Relaxed structures: Mg2Pb3S5

A uniaxial stress strained Mg2Pb3S5 along [1-100]. Positive strain is tensile. Indices refer to the conventional cell of the ordered crystal (R-3m). On the cubic axes of the simpler crystal in which Mg and Pb aren't told apart, [1-100] is of the type <211>. The atoms and the rest of the lattice relaxed, so that the only stress is the imposed one.

Mg2Pb3S5 (R-3m), relaxed in r2SCAN (our DFT code):
{"group": "R-3m", "cell": {"a": 3.979, "c": 50.198}, "sites": [["Mg", "6c", 0, 0, 0.3045], ["Pb", "3b", 0, 0, 0.5], ["Pb", "6c", 0, 0, 0.0938], ["S", "3a", 0, 0, 0], ["S", "6c", 0, 0, 0.2031], ["S", "6c", 0, 0, 0.3897]]}

Mg2Pb3S5 (R-3m), relaxed in PBEsol (our DFT code):
{"group": "R-3m", "cell": {"a": 3.95, "c": 49.597}, "sites": [["Mg", "6c", 0, 0, 0.3044], ["Pb", "3b", 0, 0, 0.5], ["Pb", "6c", 0, 0, 0.094], ["S", "3a", 0, 0, 0], ["S", "6c", 0, 0, 0.203], ["S", "6c", 0, 0, 0.3899]]}

Mg2Pb3S5 (R-3m), relaxed in r2SCAN+rVV10 (our DFT code):
{"group": "R-3m", "cell": {"a": 3.96, "c": 50.044}, "sites": [["Mg", "6c", 0, 0, 0.3045], ["Pb", "3b", 0, 0, 0.5], ["Pb", "6c", 0, 0, 0.0939], ["S", "3a", 0, 0, 0], ["S", "6c", 0, 0, 0.2031], ["S", "6c", 0, 0, 0.3897]]}

Mg2Pb3S5 (R-3m), relaxed in PBEsol0 (our DFT code):
{"group": "R-3m", "cell": {"a": 3.943, "c": 49.515}, "sites": [["Mg", "6c", 0, 0, 0.3044], ["Pb", "3b", 0, 0, 0.5], ["Pb", "6c", 0, 0, 0.0939], ["S", "3a", 0, 0, 0], ["S", "6c", 0, 0, 0.2031], ["S", "6c", 0, 0, 0.39]]}

Mg2Pb3S5 (R-3m), relaxed in HSE06 (our DFT code):
{"group": "R-3m", "cell": {"a": 3.98, "c": 49.969}, "sites": [["Mg", "6c", 0, 0, 0.3045], ["Pb", "3b", 0, 0, 0.5], ["Pb", "6c", 0, 0, 0.0938], ["S", "3a", 0, 0, 0], ["S", "6c", 0, 0, 0.2031], ["S", "6c", 0, 0, 0.3898]]}

Mg2Pb3S5 (R-3m), relaxed in LDA (CP2K):
{"group": "R-3m", "cell": {"a": 3.918, "c": 48.866}, "sites": [["Mg", "6c", 0, 0, 0.3038], ["Pb", "3b", 0, 0, 0.5], ["Pb", "6c", 0, 0, 0.0947], ["S", "3a", 0, 0, 0], ["S", "6c", 0, 0, 0.2027], ["S", "6c", 0, 0, 0.3909]]}

Mg2Pb3S5 (R-3m), -2% uniaxial strain along [1-100], relaxed in r2SCAN (our DFT code):
{"group": "C2/m", "cell": {"a": 6.754, "b": 4.006, "c": 16.986, "beta": 97.92}, "sites": [["Mg", "4i", 0.1995, 0.5, 0.0864], ["Pb", "2d", 0, 0.5, 0.5], ["Pb", "4i", 0.098, 0, 0.2814], ["S", "2a", 0, 0, 0], ["S", "4i", 0.1041, 0.5, 0.8311], ["S", "4i", 0.2009, 0, 0.6094]]}

Mg2Pb3S5 (R-3m), -2% uniaxial strain along [1-100], relaxed in PBEsol (our DFT code):
{"group": "C2/m", "cell": {"a": 6.705, "b": 3.975, "c": 16.799, "beta": 98.03}, "sites": [["Mg", "4i", 0.199, 0.5, 0.0868], ["Pb", "2d", 0, 0.5, 0.5], ["Pb", "4i", 0.0975, 0, 0.2818], ["S", "2a", 0, 0, 0], ["S", "4i", 0.1051, 0.5, 0.8305], ["S", "4i", 0.2012, 0, 0.6092]]}

Mg2Pb3S5 (R-3m), -2% uniaxial strain along [1-100], relaxed in r2SCAN+rVV10 (our DFT code):
{"group": "C2/m", "cell": {"a": 6.721, "b": 3.986, "c": 16.939, "beta": 97.95}, "sites": [["Mg", "4i", 0.1993, 0.5, 0.0864], ["Pb", "2d", 0, 0.5, 0.5], ["Pb", "4i", 0.0979, 0, 0.2814], ["S", "2a", 0, 0, 0], ["S", "4i", 0.1045, 0.5, 0.8311], ["S", "4i", 0.201, 0, 0.6094]]}

Mg2Pb3S5 (R-3m), -2% uniaxial strain along [1-100], relaxed in PBEsol0 (our DFT code):
{"group": "C2/m", "cell": {"a": 6.693, "b": 3.969, "c": 16.765, "beta": 98.0}, "sites": [["Mg", "4i", 0.1991, 0.5, 0.0866], ["Pb", "2d", 0, 0.5, 0.5], ["Pb", "4i", 0.0976, 0, 0.2816], ["S", "2a", 0, 0, 0], ["S", "4i", 0.1045, 0.5, 0.8303], ["S", "4i", 0.201, 0, 0.6092]]}

Mg2Pb3S5 (R-3m), -2% uniaxial strain along [1-100], relaxed in HSE06 (our DFT code):
{"group": "C2/m", "cell": {"a": 6.756, "b": 4.007, "c": 16.91, "beta": 97.93}, "sites": [["Mg", "4i", 0.1994, 0.5, 0.0864], ["Pb", "2d", 0, 0.5, 0.5], ["Pb", "4i", 0.0978, 0, 0.2813], ["S", "2a", 0, 0, 0], ["S", "4i", 0.104, 0.5, 0.8309], ["S", "4i", 0.2009, 0, 0.6094]]}

Mg2Pb3S5 (R-3m), -2% uniaxial strain along [1-100], relaxed in LDA (CP2K):
{"group": "C2/m", "cell": {"a": 6.651, "b": 3.941, "c": 16.556, "beta": 98.1}, "sites": [["Mg", "4i", 0.1993, 0.5, 0.0883], ["Pb", "2d", 0, 0.5, 0.5], ["Pb", "4i", 0.0978, 0, 0.2839], ["S", "2a", 0, 0, 0], ["S", "4i", 0.1046, 0.5, 0.8274], ["S", "4i", 0.2011, 0, 0.6082]]}

Mg2Pb3S5 (R-3m), -1% uniaxial strain along [1-100], relaxed in r2SCAN (our DFT code):
{"group": "C2/m", "cell": {"a": 6.823, "b": 3.992, "c": 16.937, "beta": 97.85}, "sites": [["Mg", "4i", 0.1976, 0.5, 0.0865], ["Pb", "2d", 0, 0.5, 0.5], ["Pb", "4i", 0.096, 0, 0.2815], ["S", "2a", 0, 0, 0], ["S", "4i", 0.1071, 0.5, 0.831], ["S", "4i", 0.202, 0, 0.6094]]}

Mg2Pb3S5 (R-3m), -1% uniaxial strain along [1-100], relaxed in PBEsol (our DFT code):
{"group": "C2/m", "cell": {"a": 6.774, "b": 3.962, "c": 16.745, "beta": 97.92}, "sites": [["Mg", "4i", 0.1973, 0.5, 0.0868], ["Pb", "2d", 0, 0.5, 0.5], ["Pb", "4i", 0.0957, 0, 0.2818], ["S", "2a", 0, 0, 0], ["S", "4i", 0.1075, 0.5, 0.8304], ["S", "4i", 0.2021, 0, 0.6092]]}

Mg2Pb3S5 (R-3m), -1% uniaxial strain along [1-100], relaxed in r2SCAN+rVV10 (our DFT code):
{"group": "C2/m", "cell": {"a": 6.79, "b": 3.972, "c": 16.888, "beta": 97.86}, "sites": [["Mg", "4i", 0.1975, 0.5, 0.0865], ["Pb", "2d", 0, 0.5, 0.5], ["Pb", "4i", 0.0959, 0, 0.2815], ["S", "2a", 0, 0, 0], ["S", "4i", 0.1073, 0.5, 0.831], ["S", "4i", 0.202, 0, 0.6093]]}

Mg2Pb3S5 (R-3m), -1% uniaxial strain along [1-100], relaxed in PBEsol0 (our DFT code):
{"group": "C2/m", "cell": {"a": 6.761, "b": 3.956, "c": 16.713, "beta": 97.91}, "sites": [["Mg", "4i", 0.1974, 0.5, 0.0866], ["Pb", "2d", 0, 0.5, 0.5], ["Pb", "4i", 0.0958, 0, 0.2816], ["S", "2a", 0, 0, 0], ["S", "4i", 0.1072, 0.5, 0.8302], ["S", "4i", 0.202, 0, 0.6092]]}

Mg2Pb3S5 (R-3m), -1% uniaxial strain along [1-100], relaxed in HSE06 (our DFT code):
{"group": "C2/m", "cell": {"a": 6.824, "b": 3.993, "c": 16.861, "beta": 97.88}, "sites": [["Mg", "4i", 0.1975, 0.5, 0.0864], ["Pb", "2d", 0, 0.5, 0.5], ["Pb", "4i", 0.0958, 0, 0.2813], ["S", "2a", 0, 0, 0], ["S", "4i", 0.107, 0.5, 0.8308], ["S", "4i", 0.202, 0, 0.6094]]}

Mg2Pb3S5 (R-3m), -1% uniaxial strain along [1-100], relaxed in LDA (CP2K):
{"group": "C2/m", "cell": {"a": 6.719, "b": 3.929, "c": 16.502, "beta": 97.99}, "sites": [["Mg", "4i", 0.1973, 0.5, 0.0884], ["Pb", "2d", 0, 0.5, 0.5], ["Pb", "4i", 0.096, 0, 0.2839], ["S", "2a", 0, 0, 0], ["S", "4i", 0.107, 0.5, 0.8273], ["S", "4i", 0.202, 0, 0.6082]]}

Mg2Pb3S5 (R-3m), +1% uniaxial strain along [1-100], relaxed in r2SCAN (our DFT code):
{"group": "C2/m", "cell": {"a": 6.961, "b": 3.966, "c": 16.844, "beta": 97.83}, "sites": [["Mg", "4i", 0.1933, 0.5, 0.0866], ["Pb", "2d", 0, 0.5, 0.5], ["Pb", "4i", 0.0917, 0, 0.2816], ["S", "2a", 0, 0, 0], ["S", "4i", 0.1137, 0.5, 0.8308], ["S", "4i", 0.2043, 0, 0.6093]]}

Mg2Pb3S5 (R-3m), +1% uniaxial strain along [1-100], relaxed in PBEsol (our DFT code):
{"group": "C2/m", "cell": {"a": 6.911, "b": 3.939, "c": 16.634, "beta": 97.82}, "sites": [["Mg", "4i", 0.1938, 0.5, 0.087], ["Pb", "2d", 0, 0.5, 0.5], ["Pb", "4i", 0.0922, 0, 0.282], ["S", "2a", 0, 0, 0], ["S", "4i", 0.1129, 0.5, 0.8302], ["S", "4i", 0.204, 0, 0.6091]]}

Mg2Pb3S5 (R-3m), +1% uniaxial strain along [1-100], relaxed in r2SCAN+rVV10 (our DFT code):
{"group": "C2/m", "cell": {"a": 6.927, "b": 3.947, "c": 16.789, "beta": 97.78}, "sites": [["Mg", "4i", 0.1934, 0.5, 0.0866], ["Pb", "2d", 0, 0.5, 0.5], ["Pb", "4i", 0.0918, 0, 0.2817], ["S", "2a", 0, 0, 0], ["S", "4i", 0.1135, 0.5, 0.8308], ["S", "4i", 0.2042, 0, 0.6092]]}

Mg2Pb3S5 (R-3m), +1% uniaxial strain along [1-100], relaxed in PBEsol0 (our DFT code):
{"group": "C2/m", "cell": {"a": 6.898, "b": 3.931, "c": 16.612, "beta": 97.84}, "sites": [["Mg", "4i", 0.1937, 0.5, 0.0867], ["Pb", "2d", 0, 0.5, 0.5], ["Pb", "4i", 0.092, 0, 0.2818], ["S", "2a", 0, 0, 0], ["S", "4i", 0.1131, 0.5, 0.83], ["S", "4i", 0.2041, 0, 0.6091]]}

Mg2Pb3S5 (R-3m), +1% uniaxial strain along [1-100], relaxed in HSE06 (our DFT code):
{"group": "C2/m", "cell": {"a": 6.962, "b": 3.967, "c": 16.769, "beta": 97.87}, "sites": [["Mg", "4i", 0.1934, 0.5, 0.0865], ["Pb", "2d", 0, 0.5, 0.5], ["Pb", "4i", 0.0917, 0, 0.2815], ["S", "2a", 0, 0, 0], ["S", "4i", 0.1137, 0.5, 0.8306], ["S", "4i", 0.2043, 0, 0.6093]]}

Mg2Pb3S5 (R-3m), +1% uniaxial strain along [1-100], relaxed in LDA (CP2K):
{"group": "C2/m", "cell": {"a": 6.855, "b": 3.909, "c": 16.388, "beta": 97.87}, "sites": [["Mg", "4i", 0.1947, 0.5, 0.0888], ["Pb", "2d", 0, 0.5, 0.5], ["Pb", "4i", 0.0932, 0, 0.2842], ["S", "2a", 0, 0, 0], ["S", "4i", 0.1114, 0.5, 0.8269], ["S", "4i", 0.2035, 0, 0.608]]}

Mg2Pb3S5 (R-3m), +2% uniaxial strain along [1-100], relaxed in r2SCAN (our DFT code):
{"group": "C2/m", "cell": {"a": 7.03, "b": 3.954, "c": 16.801, "beta": 97.87}, "sites": [["Mg", "4i", 0.1911, 0.5, 0.0867], ["Pb", "2d", 0, 0.5, 0.5], ["Pb", "4i", 0.0895, 0, 0.2817], ["S", "2a", 0, 0, 0], ["S", "4i", 0.1174, 0.5, 0.8306], ["S", "4i", 0.2056, 0, 0.6092]]}

Mg2Pb3S5 (R-3m), +2% uniaxial strain along [1-100], relaxed in PBEsol (our DFT code):
{"group": "C2/m", "cell": {"a": 6.979, "b": 3.928, "c": 16.584, "beta": 97.82}, "sites": [["Mg", "4i", 0.1919, 0.5, 0.087], ["Pb", "2d", 0, 0.5, 0.5], ["Pb", "4i", 0.0902, 0, 0.282], ["S", "2a", 0, 0, 0], ["S", "4i", 0.1159, 0.5, 0.8301], ["S", "4i", 0.2051, 0, 0.6091]]}

Mg2Pb3S5 (R-3m), +2% uniaxial strain along [1-100], relaxed in r2SCAN+rVV10 (our DFT code):
{"group": "C2/m", "cell": {"a": 6.995, "b": 3.935, "c": 16.741, "beta": 97.8}, "sites": [["Mg", "4i", 0.1913, 0.5, 0.0867], ["Pb", "2d", 0, 0.5, 0.5], ["Pb", "4i", 0.0896, 0, 0.2818], ["S", "2a", 0, 0, 0], ["S", "4i", 0.1169, 0.5, 0.8307], ["S", "4i", 0.2054, 0, 0.6092]]}

Mg2Pb3S5 (R-3m), +2% uniaxial strain along [1-100], relaxed in PBEsol0 (our DFT code):
{"group": "C2/m", "cell": {"a": 6.966, "b": 3.919, "c": 16.564, "beta": 97.86}, "sites": [["Mg", "4i", 0.1917, 0.5, 0.0868], ["Pb", "2d", 0, 0.5, 0.5], ["Pb", "4i", 0.09, 0, 0.2819], ["S", "2a", 0, 0, 0], ["S", "4i", 0.1164, 0.5, 0.8299], ["S", "4i", 0.2053, 0, 0.6091]]}

Mg2Pb3S5 (R-3m), +2% uniaxial strain along [1-100], relaxed in HSE06 (our DFT code):
{"group": "C2/m", "cell": {"a": 7.031, "b": 3.955, "c": 16.727, "beta": 97.93}, "sites": [["Mg", "4i", 0.1912, 0.5, 0.0866], ["Pb", "2d", 0, 0.5, 0.5], ["Pb", "4i", 0.0897, 0, 0.2815], ["S", "2a", 0, 0, 0], ["S", "4i", 0.1175, 0.5, 0.8305], ["S", "4i", 0.2056, 0, 0.6093]]}

Mg2Pb3S5 (R-3m), +2% uniaxial strain along [1-100], relaxed in LDA (CP2K):
{"group": "C2/m", "cell": {"a": 6.923, "b": 3.899, "c": 16.337, "beta": 97.85}, "sites": [["Mg", "4i", 0.193, 0.5, 0.089], ["Pb", "2d", 0, 0.5, 0.5], ["Pb", "4i", 0.0916, 0, 0.2843], ["S", "2a", 0, 0, 0], ["S", "4i", 0.1139, 0.5, 0.8268], ["S", "4i", 0.2044, 0, 0.608]]}

Mg2Pb3S5 (R-3m), +2% uniaxial strain along [1-100], other dimensions held, relaxed in r2SCAN (our DFT code):
{"group": "C2/m", "cell": {"a": 7.03, "b": 3.979, "c": 16.897, "beta": 97.97}, "sites": [["Mg", "4i", 0.192, 0.5, 0.0868], ["Pb", "2d", 0, 0.5, 0.5], ["Pb", "4i", 0.0904, 0, 0.2819], ["S", "2a", 0, 0, 0], ["S", "4i", 0.1161, 0.5, 0.8304], ["S", "4i", 0.2051, 0, 0.6092]]}

Mg2Pb3S5 (R-3m), +2% uniaxial strain along [1-100], other dimensions held, relaxed in PBEsol (our DFT code):
{"group": "C2/m", "cell": {"a": 6.979, "b": 3.95, "c": 16.695, "beta": 98.01}, "sites": [["Mg", "4i", 0.1925, 0.5, 0.0872], ["Pb", "2d", 0, 0.5, 0.5], ["Pb", "4i", 0.0908, 0, 0.2822], ["S", "2a", 0, 0, 0], ["S", "4i", 0.1152, 0.5, 0.8299], ["S", "4i", 0.2048, 0, 0.609]]}

Mg2Pb3S5 (R-3m), +2% uniaxial strain along [1-100], other dimensions held, relaxed in r2SCAN+rVV10 (our DFT code):
{"group": "C2/m", "cell": {"a": 6.995, "b": 3.96, "c": 16.844, "beta": 97.96}, "sites": [["Mg", "4i", 0.1921, 0.5, 0.0868], ["Pb", "2d", 0, 0.5, 0.5], ["Pb", "4i", 0.0905, 0, 0.2819], ["S", "2a", 0, 0, 0], ["S", "4i", 0.1158, 0.5, 0.8304], ["S", "4i", 0.205, 0, 0.6091]]}

Mg2Pb3S5 (R-3m), +2% uniaxial strain along [1-100], other dimensions held, relaxed in PBEsol0 (our DFT code):
{"group": "C2/m", "cell": {"a": 6.966, "b": 3.943, "c": 16.668, "beta": 98.01}, "sites": [["Mg", "4i", 0.1924, 0.5, 0.087], ["Pb", "2d", 0, 0.5, 0.5], ["Pb", "4i", 0.0908, 0, 0.282], ["S", "2a", 0, 0, 0], ["S", "4i", 0.1154, 0.5, 0.8296], ["S", "4i", 0.2049, 0, 0.609]]}

Mg2Pb3S5 (R-3m), +2% uniaxial strain along [1-100], other dimensions held, relaxed in HSE06 (our DFT code):
{"group": "C2/m", "cell": {"a": 7.031, "b": 3.98, "c": 16.821, "beta": 98.01}, "sites": [["Mg", "4i", 0.1921, 0.5, 0.0867], ["Pb", "2d", 0, 0.5, 0.5], ["Pb", "4i", 0.0906, 0, 0.2817], ["S", "2a", 0, 0, 0], ["S", "4i", 0.1161, 0.5, 0.8303], ["S", "4i", 0.2051, 0, 0.6092]]}

Mg2Pb3S5 (R-3m), +2% uniaxial strain along [1-100], other dimensions held, relaxed in LDA (CP2K):
{"group": "C2/m", "cell": {"a": 6.923, "b": 3.918, "c": 16.447, "beta": 98.07}, "sites": [["Mg", "4i", 0.1926, 0.5, 0.0894], ["Pb", "2d", 0, 0.5, 0.5], ["Pb", "4i", 0.0917, 0, 0.2846], ["S", "2a", 0, 0, 0], ["S", "4i", 0.1139, 0.5, 0.8263], ["S", "4i", 0.2044, 0, 0.6078]]}
